Relaxed structures: HfZrS4

Biaxial strain was applied to HfZrS4 in the (0001) plane. Positive strain is tensile. The atoms and the rest of the lattice relaxed, so that the only stress is the imposed one.

HfZrS4 (P-3m1), -1.6% biaxial strain in the (0001) plane, relaxed in PBE+D3(BJ) (GPAW):
{"group": "P-3m1", "cell": {"a": 3.559, "c": 11.529}, "sites": [["Hf", "1a", 0, 0, 0], ["S", "2d", "1/3", "2/3", 0.3706], ["S", "2d", "1/3", "2/3", 0.8717], ["Zr", "1b", 0, 0, 0.5]]}

HfZrS4 (P-3m1), -1.6% biaxial strain in the (0001) plane, relaxed in LDA (VASP):
{"group": "P-3m1", "cell": {"a": 3.522, "c": 11.392}, "sites": [["Hf", "1a", 0, 0, 0], ["S", "2d", "1/3", "2/3", 0.3692], ["S", "2d", "1/3", "2/3", 0.8717], ["Zr", "1b", 0, 0, 0.5]]}

HfZrS4 (P-3m1), -0.8% biaxial strain in the (0001) plane, relaxed in PBE+D3(BJ) (GPAW):
{"group": "P-3m1", "cell": {"a": 3.588, "c": 11.498}, "sites": [["Hf", "1a", 0, 0, 0], ["S", "2d", "1/3", "2/3", 0.3714], ["S", "2d", "1/3", "2/3", 0.8725], ["Zr", "1b", 0, 0, 0.5]]}

HfZrS4 (P-3m1), -0.8% biaxial strain in the (0001) plane, relaxed in LDA (VASP):
{"group": "P-3m1", "cell": {"a": 3.55, "c": 11.362}, "sites": [["Hf", "1a", 0, 0, 0], ["S", "2d", "1/3", "2/3", 0.37], ["S", "2d", "1/3", "2/3", 0.8725], ["Zr", "1b", 0, 0, 0.5]]}

HfZrS4 (P-3m1), +0.8% biaxial strain in the (0001) plane, relaxed in PBE+D3(BJ) (GPAW):
{"group": "P-3m1", "cell": {"a": 3.646, "c": 11.426}, "sites": [["Hf", "1a", 0, 0, 0], ["S", "2d", "1/3", "2/3", 0.3729], ["S", "2d", "1/3", "2/3", 0.874], ["Zr", "1b", 0, 0, 0.5]]}

HfZrS4 (P-3m1), +0.8% biaxial strain in the (0001) plane, relaxed in LDA (VASP):
{"group": "P-3m1", "cell": {"a": 3.607, "c": 11.296}, "sites": [["Hf", "1a", 0, 0, 0], ["S", "2d", "1/3", "2/3", 0.3717], ["S", "2d", "1/3", "2/3", 0.8742], ["Zr", "1b", 0, 0, 0.5]]}

HfZrS4 (P-3m1), +1.6% biaxial strain in the (0001) plane, relaxed in PBE+D3(BJ) (GPAW):
{"group": "P-3m1", "cell": {"a": 3.675, "c": 11.387}, "sites": [["Hf", "1a", 0, 0, 0], ["S", "2d", "1/3", "2/3", 0.3737], ["S", "2d", "1/3", "2/3", 0.8748], ["Zr", "1b", 0, 0, 0.5]]}

HfZrS4 (P-3m1), +1.6% biaxial strain in the (0001) plane, relaxed in LDA (VASP):
{"group": "P-3m1", "cell": {"a": 3.636, "c": 11.261}, "sites": [["Hf", "1a", 0, 0, 0], ["S", "2d", "1/3", "2/3", 0.3725], ["S", "2d", "1/3", "2/3", 0.875], ["Zr", "1b", 0, 0, 0.5]]}

HfZrS4 (P-3m1), +1.6% biaxial strain in the (0001) plane, other dimensions held, relaxed in PBE+D3(BJ) (GPAW):
{"group": "P-3m1", "cell": {"a": 3.675, "c": 11.459}, "sites": [["Hf", "1a", 0, 0, 0], ["S", "2d", "1/3", "2/3", 0.3744], ["S", "2d", "1/3", "2/3", 0.8755], ["Zr", "1b", 0, 0, 0.5]]}

HfZrS4 (P-3m1), +1.6% biaxial strain in the (0001) plane, other dimensions held, relaxed in LDA (VASP):
{"group": "P-3m1", "cell": {"a": 3.636, "c": 11.329}, "sites": [["Hf", "1a", 0, 0, 0], ["S", "2d", "1/3", "2/3", 0.3732], ["S", "2d", "1/3", "2/3", 0.8757], ["Zr", "1b", 0, 0, 0.5]]}
